Trigonal B5P2NSb2 from first principles

This crystal was derived from B5P2AsSb2 (R3m; itself made from BP by substitution) by rearranging the P and As atoms into a pattern of space group R3m, then replacing As by N.

Method
We optimised the atoms and lattice with plane-wave r2SCAN in VASP, keeping the symmetry. For comparison we relaxed it with the machine-learned potential PET-OMat-S.

Computing times, on virtual CPUs of a shared Intel Xeon server
Method | k-points | One run
r2SCAN (VASP) | 11×11×11 | 4.7 min on 2 CPUs
HLE17 (VASP) | 11×11×11 | 9 min on 1 CPU
HSE06 (VASP) | 10×10×10 | 82 min on 16 CPUs
PET-OMat-S | n/a | under 1 s on 1 CPU
One run is the wall time to compute the 10-atom cell from scratch, at fixed geometry with those k-points, plus any analysis of its bands, orbitals and charges, which differs between methods. HSE06 (VASP) takes its exact exchange from every second k-point along each axis.

A machine-learned potential finds that this structure, once disturbed, distorts and gains at least 197 meV per atom. The formation energy's elemental references include orthorhombic P. The density of states is a broadened average over interpolated bands, and can be 20% or more from the value at the Fermi level itself.

Structure
The crystal is trigonal, R3m (No. 160, hexagonal axes), with a = 3.345 Å, c = 40.870 Å. Its sites are B 3a (0, 0, 0.9899), 3a (0, 0, 0.4038), 3a (0, 0, 0.8002), 3a (0, 0, 0.1960), 3a (0, 0, 0.6070); N 3a (0, 0, 0.9525); P 3a (0, 0, 0.7521), 3a (0, 0, 0.1491); Sb 3a (0, 0, 0.5517), 3a (0, 0, 0.3477).

Properties
Property | Method and value
Formation energy (eV/atom) | r2SCAN gives 0.274, PET-OMat-S gives 0.311
Volume per atom (Å³) | r2SCAN gives 13.20, PET-OMat-S gives 13.31
Density of states at E_F (states/eV per atom) | r2SCAN gives 0.08

It has no band gap in r2SCAN. It has none in HSE06 either.

Stability
At 0 K, PET-OMat-S finds it unstable, with imaginary vibration at the zone centre (down to 223i cm⁻¹). In r2SCAN it is unstable against its elements.